Relaxed structures: BiSbSeTe2

A uniaxial stress strained BiSbSeTe2 along [100]. Positive strain is tensile. Indices refer to the conventional cell of the ordered crystal (Cm). The atoms and the rest of the lattice relaxed, so that the only stress is the imposed one.

BiSbSeTe2 (Cm), relaxed in r2SCAN+D3(BJ) (VASP):
{"group": "Cm", "cell": {"a": 20.665, "b": 4.256, "c": 7.365, "beta": 97.62}, "sites": [["Bi", "2a", 0.0934, 0.5, 0.2125], ["Bi", "2a", 0.4144, 0.5, 0.3111], ["Sb", "2a", 0.0991, 0, 0.6858], ["Sb", "2a", 0.3977, 0, 0.7964], ["Se", "2a", 0.0035, 0.5, 0.5008], ["Se", "2a", 0.1715, 0, 0.405], ["Te", "2a", 0.0009, 0, 0.9926], ["Te", "2a", 0.1779, 0.5, 0.888], ["Te", "2a", 0.3172, 0.5, 0.6017], ["Te", "2a", 0.3244, 0, 0.1061]]}

BiSbSeTe2 (Cm), relaxed in PBE+D3(BJ) (VASP):
{"group": "Cm", "cell": {"a": 19.898, "b": 4.25, "c": 7.351, "beta": 97.61}, "sites": [["Bi", "2a", 0.0898, 0, 0.6895], ["Bi", "2a", 0.4023, 0, 0.7862], ["Sb", "2a", 0.103, 0.5, 0.2066], ["Sb", "2a", 0.4003, 0.5, 0.3136], ["Se", "2a", 0.3209, 0.5, 0.5954], ["Se", "2a", 0.497, 0, 0.4937], ["Te", "2a", 0.1824, 0.5, 0.8954], ["Te", "2a", 0.1891, 0, 0.4002], ["Te", "2a", 0.3164, 0, 0.11], ["Te", "2a", 0.4987, 0.5, 0.0093]]}

BiSbSeTe2 (Cm), -0.8% uniaxial strain along [100], relaxed in r2SCAN+D3(BJ) (VASP):
{"group": "Cm", "cell": {"a": 20.501, "b": 4.26, "c": 7.38, "beta": 97.56}, "sites": [["Bi", "2a", 0.0862, 0, 0.6889], ["Bi", "2a", 0.4061, 0, 0.7874], ["Sb", "2a", 0.1025, 0.5, 0.2032], ["Sb", "2a", 0.4007, 0.5, 0.3147], ["Se", "2a", 0.3276, 0.5, 0.5953], ["Se", "2a", 0.4966, 0, 0.4993], ["Te", "2a", 0.1765, 0.5, 0.8938], ["Te", "2a", 0.1834, 0, 0.3977], ["Te", "2a", 0.3215, 0, 0.1126], ["Te", "2a", 0.4989, 0.5, 0.0072]]}

BiSbSeTe2 (Cm), -0.8% uniaxial strain along [100], relaxed in PBE+D3(BJ) (VASP):
{"group": "Cm", "cell": {"a": 19.739, "b": 4.257, "c": 7.369, "beta": 97.57}, "sites": [["Bi", "2a", 0.0904, 0, 0.6898], ["Bi", "2a", 0.4018, 0, 0.7859], ["Sb", "2a", 0.1031, 0.5, 0.2063], ["Sb", "2a", 0.4002, 0.5, 0.314], ["Se", "2a", 0.3201, 0.5, 0.5955], ["Se", "2a", 0.4971, 0, 0.4939], ["Te", "2a", 0.1832, 0.5, 0.8954], ["Te", "2a", 0.1896, 0, 0.3998], ["Te", "2a", 0.316, 0, 0.1105], ["Te", "2a", 0.4985, 0.5, 0.009]]}

BiSbSeTe2 (Cm), -1.6% uniaxial strain along [100], relaxed in r2SCAN+D3(BJ) (VASP):
{"group": "Cm", "cell": {"a": 20.336, "b": 4.266, "c": 7.394, "beta": 97.5}, "sites": [["Bi", "2a", 0.0868, 0, 0.6889], ["Bi", "2a", 0.4055, 0, 0.7873], ["Sb", "2a", 0.1026, 0.5, 0.2029], ["Sb", "2a", 0.4006, 0.5, 0.3151], ["Se", "2a", 0.3267, 0.5, 0.5955], ["Se", "2a", 0.4968, 0, 0.4993], ["Te", "2a", 0.1774, 0.5, 0.8936], ["Te", "2a", 0.184, 0, 0.3971], ["Te", "2a", 0.3209, 0, 0.1133], ["Te", "2a", 0.4987, 0.5, 0.0069]]}

BiSbSeTe2 (Cm), -1.6% uniaxial strain along [100], relaxed in PBE+D3(BJ) (VASP):
{"group": "Cm", "cell": {"a": 19.58, "b": 4.264, "c": 7.39, "beta": 97.53}, "sites": [["Bi", "2a", 0.0909, 0, 0.69], ["Bi", "2a", 0.4014, 0, 0.7856], ["Sb", "2a", 0.1031, 0.5, 0.2061], ["Sb", "2a", 0.4002, 0.5, 0.3144], ["Se", "2a", 0.3193, 0.5, 0.5955], ["Se", "2a", 0.4973, 0, 0.494], ["Te", "2a", 0.184, 0.5, 0.8955], ["Te", "2a", 0.19, 0, 0.3993], ["Te", "2a", 0.3157, 0, 0.1109], ["Te", "2a", 0.4982, 0.5, 0.0087]]}

BiSbSeTe2 (Cm), -2.4% uniaxial strain along [100], relaxed in r2SCAN+D3(BJ) (VASP):
{"group": "Cm", "cell": {"a": 20.171, "b": 4.271, "c": 7.41, "beta": 97.45}, "sites": [["Bi", "2a", 0.095, 0.5, 0.2128], ["Bi", "2a", 0.4127, 0.5, 0.311], ["Sb", "2a", 0.0995, 0, 0.6845], ["Sb", "2a", 0.3973, 0, 0.7974], ["Se", "2a", 0.0031, 0.5, 0.5006], ["Se", "2a", 0.1742, 0, 0.4044], ["Te", "2a", 0.0015, 0, 0.9934], ["Te", "2a", 0.1796, 0.5, 0.8861], ["Te", "2a", 0.3154, 0.5, 0.6034], ["Te", "2a", 0.3217, 0, 0.1064]]}

BiSbSeTe2 (Cm), -2.4% uniaxial strain along [100], relaxed in PBE+D3(BJ) (VASP):
{"group": "Cm", "cell": {"a": 19.42, "b": 4.272, "c": 7.411, "beta": 97.51}, "sites": [["Bi", "2a", 0.0914, 0, 0.6904], ["Bi", "2a", 0.401, 0, 0.7852], ["Sb", "2a", 0.1031, 0.5, 0.2059], ["Sb", "2a", 0.4002, 0.5, 0.3148], ["Se", "2a", 0.3185, 0.5, 0.5955], ["Se", "2a", 0.4974, 0, 0.4942], ["Te", "2a", 0.1848, 0.5, 0.8957], ["Te", "2a", 0.1903, 0, 0.3988], ["Te", "2a", 0.3154, 0, 0.1113], ["Te", "2a", 0.498, 0.5, 0.0083]]}

BiSbSeTe2 (Cm), -2.4% uniaxial strain along [100], other dimensions held, relaxed in r2SCAN+D3(BJ) (VASP):
{"group": "Cm", "cell": {"a": 20.171, "b": 4.256, "c": 7.363, "beta": 97.43}, "sites": [["Bi", "2a", 0.0874, 0, 0.6885], ["Bi", "2a", 0.4048, 0, 0.7876], ["Sb", "2a", 0.103, 0.5, 0.2032], ["Sb", "2a", 0.4003, 0.5, 0.3153], ["Se", "2a", 0.3252, 0.5, 0.5965], ["Se", "2a", 0.4968, 0, 0.4978], ["Te", "2a", 0.1787, 0.5, 0.8928], ["Te", "2a", 0.1853, 0, 0.3975], ["Te", "2a", 0.3198, 0, 0.113], ["Te", "2a", 0.4987, 0.5, 0.0078]]}

BiSbSeTe2 (Cm), -2.4% uniaxial strain along [100], other dimensions held, relaxed in PBE+D3(BJ) (VASP):
{"group": "Cm", "cell": {"a": 19.42, "b": 4.25, "c": 7.347, "beta": 97.43}, "sites": [["Bi", "2a", 0.0991, 0.5, 0.2143], ["Bi", "2a", 0.4087, 0.5, 0.3102], ["Sb", "2a", 0.1001, 0, 0.6852], ["Sb", "2a", 0.3965, 0, 0.7937], ["Se", "2a", 0.0027, 0.5, 0.5073], ["Se", "2a", 0.1823, 0, 0.4032], ["Te", "2a", 0.0018, 0, 0.9906], ["Te", "2a", 0.1852, 0.5, 0.8893], ["Te", "2a", 0.3089, 0.5, 0.6005], ["Te", "2a", 0.3147, 0, 0.1056]]}
